Trigonal Mg4PdO6 from first principles

Mg4PdO6 was built from Ca4PdO6 (R-3c) by replacing Ca by Mg.

How was it computed?
PBE: plane-wave DFT (VASP), gave the structure
HSE06@PBE: hybrid DFT (GPAW), at the PBE geometry
MACE-MPA-0: machine-learned potential, relaxed for itself
r2SCAN: meta-GGA DFT (VASP), relaxed for itself

Computing times, on virtual CPUs of a shared server
Method | k-points | One run
PBE (VASP) | 3×3×3 | not given
r2SCAN (VASP) | 3×3×3 | not given
HSE06@PBE (GPAW) | 2×2×2 | 2.7 min on 6 CPUs
MACE-MPA-0 | n/a | under 1 s on 1 CPU
One run is the wall time to compute the 22-atom cell from scratch, at fixed geometry with those k-points, plus any analysis of its bands, orbitals and charges, which differs between methods.

A machine-learned potential finds that this structure, once disturbed, distorts and gains at least 32 meV per atom.

What does the calculation predict?
Property | Method and value
Band gap (eV) | PBE gives 1.97, HSE06@PBE gives 3.71, r2SCAN gives 2.49
Formation energy (eV/atom) | PBE gives −1.883, MACE-MPA-0 gives −2.001, r2SCAN gives −2.109
Volume per atom (Å³) | PBE gives 11.15, MACE-MPA-0 gives 11.13, r2SCAN gives 10.75
Mean static permittivity | PBE gives 19.8
Harmonic-mean electron mass (m_e) | PBE gives 0.565, r2SCAN gives 0.621
Harmonic-mean hole mass (m_e) | PBE gives 2.97, r2SCAN gives 3.06

In PBE the gap is direct; the valence edge is mainly O p and Pd d; the conduction edge is mainly Pd d and O p.

What is known of its stability?
At 0 K, PBE finds it unstable, with imaginary vibration at the zone centre (down to 105i cm⁻¹).

Where are the atoms?
The crystal is trigonal, R-3c (No. 167, hexagonal axes), with a = 9.067 Å, c = 10.339 Å. Its sites are O 36f (0.2025, 0.1333, 0.1118); Mg 6a (0, 0, 1/4), 18e (0, 0.6783, 1/4); Pd 6b (0, 0, 0). Pd has 6 O at 1.99 Å.